Relaxed structures: Sr2ZrRuO6

In Sr2ZrRuO6 at 1.5 GPa, every Sr atom was replaced by Ca or Ba. Each began in the structure of Sr2ZrRuO6, and the atoms and the lattice relaxed at 1.5 GPa within its symmetry.

Ca2ZrRuO6 (I4/m), at 1.5 GPa, spin-polarized, relaxed in PBEsol (VASP):
{"group": "I4/m", "cell": {"a": 5.486, "c": 7.993}, "sites": [["Ca", "4d", 0, 0.5, 0.25], ["O", "4e", 0, 0, 0.2551], ["O", "8h", 0.174, 0.3129, 0.5], ["Ru", "2b", 0, 0, 0.5], ["Zr", "2a", 0, 0, 0]]}

Ba2ZrRuO6 (Fm-3m), at 1.5 GPa, spin-polarized, relaxed in PBEsol (VASP):
{"group": "Fm-3m", "cell": {"a": 8.117}, "sites": [["Ba", "8c", 0.25, 0.25, 0.25], ["O", "24e", 0, 0, 0.2558], ["Ru", "4b", 0, 0, 0.5], ["Zr", "4a", 0, 0, 0]]}
